Relaxed structures: HfTiAl4

In HfTiAl4, one Al atom in 32 was replaced by Zn, Ga or Pb. All runs used one cell of 48 atoms, in which the atoms and the lattice relaxed.

Zn substituting for Al in HfTiAl4 (F-43m), 1 in 32, relaxed in r2SCAN:
{"group": "R3m", "cell": {"a": 10.385, "c": 25.348}, "sites": [["Al", "3a", 0, 0, 0.3125], ["Al", "9b", 0, 0.5, 0.3125], ["Al", "9b", 0.083, 0.166, 0.7308], ["Al", "9b", 0.0833, 0.1667, 0.2292], ["Al", "9b", 0.1663, 0.0831, 0.8942], ["Al", "9b", 0.1667, 0.3334, 0.1458], ["Al", "9b", 0.1669, 0.0834, 0.3958], ["Al", "18c", 0.0003, 0.2503, 0.5625], ["Al", "18c", 0.0833, 0.4165, 0.7292], ["Hf", "3a", 0, 0, 0.5001], ["Hf", "3a", 0, 0, 0.9996], ["Hf", "9b", 0.1668, 0.3336, 0.3335], ["Hf", "9b", 0.1674, 0.3348, 0.8335], ["Ti", "3a", 0, 0, 0.1249], ["Ti", "3a", 0, 0, 0.6254], ["Ti", "9b", 0.0001, 0.5001, 0.6248], ["Ti", "9b", 0.002, 0.501, 0.1249], ["Zn", "3a", 0, 0, 0.8124]]}

Zn substituting for Al in HfTiAl4 (F-43m), 1 in 32, relaxed in PBEsol:
{"group": "R3m", "cell": {"a": 10.354, "c": 25.267}, "sites": [["Al", "3a", 0, 0, 0.6875], ["Al", "9b", 0, 0.5, 0.1875], ["Al", "9b", 0.0831, 0.1663, 0.1059], ["Al", "9b", 0.0834, 0.1669, 0.6042], ["Al", "9b", 0.166, 0.083, 0.2691], ["Al", "9b", 0.1667, 0.3333, 0.0209], ["Al", "9b", 0.1667, 0.0834, 0.7708], ["Al", "18c", 0.0001, 0.2501, 0.9375], ["Al", "18c", 0.0834, 0.4164, 0.1042], ["Hf", "3a", 0, 0, 0.0004], ["Hf", "3a", 0, 0, 0.4999], ["Hf", "9b", 0.0003, 0.5002, 0.9998], ["Hf", "9b", 0.0014, 0.5007, 0.4998], ["Ti", "3a", 0, 0, 0.3746], ["Ti", "3a", 0, 0, 0.8751], ["Ti", "9b", 0.1667, 0.3335, 0.7085], ["Ti", "9b", 0.1676, 0.3353, 0.2085], ["Zn", "3a", 0, 0, 0.1875]]}

Ga substituting for Al in HfTiAl4 (F-43m), 1 in 32, relaxed in r2SCAN:
{"group": "R3m", "cell": {"a": 10.382, "c": 25.398}, "sites": [["Al", "3a", 0, 0, 0.6876], ["Al", "9b", 0.0833, 0.1666, 0.1042], ["Al", "9b", 0.0834, 0.1668, 0.6042], ["Al", "9b", 0.1664, 0.0832, 0.2707], ["Al", "9b", 0.1666, 0.0833, 0.7709], ["Al", "9b", 0.1667, 0.3333, 0.5209], ["Al", "9b", 0.1667, 0.3334, 0.0209], ["Al", "18c", 0.0001, 0.2501, 0.9374], ["Al", "18c", 0.0834, 0.4164, 0.1043], ["Ga", "3a", 0, 0, 0.1875], ["Hf", "3a", 0, 0, 0.0001], ["Hf", "3a", 0, 0, 0.5], ["Hf", "9b", 0.0002, 0.5001, 0.4999], ["Hf", "9b", 0.0003, 0.5001, 0.9999], ["Ti", "3a", 0, 0, 0.3748], ["Ti", "3a", 0, 0, 0.875], ["Ti", "9b", 0.1669, 0.3337, 0.7086], ["Ti", "9b", 0.167, 0.3341, 0.2085]]}

Ga substituting for Al in HfTiAl4 (F-43m), 1 in 32, relaxed in PBEsol:
{"group": "R3m", "cell": {"a": 10.351, "c": 25.32}, "sites": [["Al", "3a", 0, 0, 0.3125], ["Al", "9b", 0, 0.5, 0.8125], ["Al", "9b", 0.0001, 0.5, 0.3125], ["Al", "9b", 0.0832, 0.1664, 0.7294], ["Al", "9b", 0.0833, 0.1666, 0.2291], ["Al", "9b", 0.1665, 0.0833, 0.8958], ["Al", "9b", 0.1668, 0.0834, 0.3958], ["Al", "18c", 0.0002, 0.2502, 0.5624], ["Al", "18c", 0.0833, 0.4165, 0.7293], ["Ga", "3a", 0, 0, 0.8125], ["Hf", "3a", 0, 0, 0.5], ["Hf", "3a", 0, 0, 0.9999], ["Hf", "9b", 0.1667, 0.3335, 0.8335], ["Hf", "9b", 0.1668, 0.3336, 0.3335], ["Ti", "3a", 0, 0, 0.1251], ["Ti", "3a", 0, 0, 0.6252], ["Ti", "9b", 0.0004, 0.5002, 0.6247], ["Ti", "9b", 0.0006, 0.5003, 0.1248]]}

Pb substituting for Al in HfTiAl4 (F-43m), 1 in 32, relaxed in r2SCAN:
{"group": "R3m", "cell": {"a": 10.405, "c": 25.671}, "sites": [["Al", "3a", 0, 0, 0.3125], ["Al", "9b", 0.0833, 0.1667, 0.2293], ["Al", "9b", 0.0838, 0.1677, 0.7243], ["Al", "9b", 0.1666, 0.0833, 0.3959], ["Al", "9b", 0.1668, 0.3336, 0.1459], ["Al", "9b", 0.1669, 0.3337, 0.6459], ["Al", "9b", 0.1676, 0.0838, 0.9006], ["Al", "18c", 0.0003, 0.2503, 0.5623], ["Al", "18c", 0.083, 0.4162, 0.7296], ["Hf", "3a", 0, 0, 0.001], ["Hf", "3a", 0, 0, 0.4998], ["Hf", "9b", 0.0006, 0.5003, 0], ["Hf", "9b", 0.1689, 0.3378, 0.834], ["Pb", "3a", 0, 0, 0.8122], ["Ti", "3a", 0, 0, 0.1254], ["Ti", "3a", 0, 0, 0.6247], ["Ti", "9b", 0.0003, 0.5001, 0.6244], ["Ti", "9b", 0.0055, 0.5028, 0.124]]}

Pb substituting for Al in HfTiAl4 (F-43m), 1 in 32, relaxed in PBEsol:
{"group": "R3m", "cell": {"a": 10.372, "c": 25.601}, "sites": [["Al", "3a", 0, 0, 0.3125], ["Al", "9b", 0.0834, 0.1667, 0.2293], ["Al", "9b", 0.0838, 0.1675, 0.7242], ["Al", "9b", 0.1666, 0.0833, 0.3958], ["Al", "9b", 0.1668, 0.3337, 0.1459], ["Al", "9b", 0.1669, 0.3338, 0.6459], ["Al", "9b", 0.1674, 0.0837, 0.9007], ["Al", "18c", 0.0003, 0.2503, 0.5623], ["Al", "18c", 0.083, 0.4161, 0.7297], ["Hf", "3a", 0, 0, 0.0011], ["Hf", "3a", 0, 0, 0.4998], ["Hf", "9b", 0.0007, 0.5004, 0], ["Hf", "9b", 0.1689, 0.3378, 0.8341], ["Pb", "3a", 0, 0, 0.8122], ["Ti", "3a", 0, 0, 0.1255], ["Ti", "3a", 0, 0, 0.6246], ["Ti", "9b", 0.0003, 0.5001, 0.6244], ["Ti", "9b", 0.0054, 0.5027, 0.1239]]}

Pb substituting for Al in HfTiAl4 (F-43m), 1 in 32, relaxed in r2SCAN+SOC:
{"group": "R3m", "cell": {"a": 10.402, "c": 25.653}, "sites": [["Al", "3a", 0, 0, 0.3125], ["Al", "9b", 0.0833, 0.1667, 0.2293], ["Al", "9b", 0.0838, 0.1676, 0.7244], ["Al", "9b", 0.1667, 0.0833, 0.3959], ["Al", "9b", 0.1668, 0.3336, 0.1459], ["Al", "9b", 0.1668, 0.3337, 0.6459], ["Al", "9b", 0.1676, 0.0838, 0.9006], ["Al", "18c", 0.0003, 0.2503, 0.5623], ["Al", "18c", 0.083, 0.4162, 0.7296], ["Hf", "3a", 0, 0, 0.0009], ["Hf", "3a", 0, 0, 0.4998], ["Hf", "9b", 0.0006, 0.5003, 0], ["Hf", "9b", 0.1688, 0.3376, 0.8339], ["Pb", "3a", 0, 0, 0.8122], ["Ti", "3a", 0, 0, 0.1254], ["Ti", "3a", 0, 0, 0.6247], ["Ti", "9b", 0.0003, 0.5002, 0.6245], ["Ti", "9b", 0.0055, 0.5027, 0.1241]]}
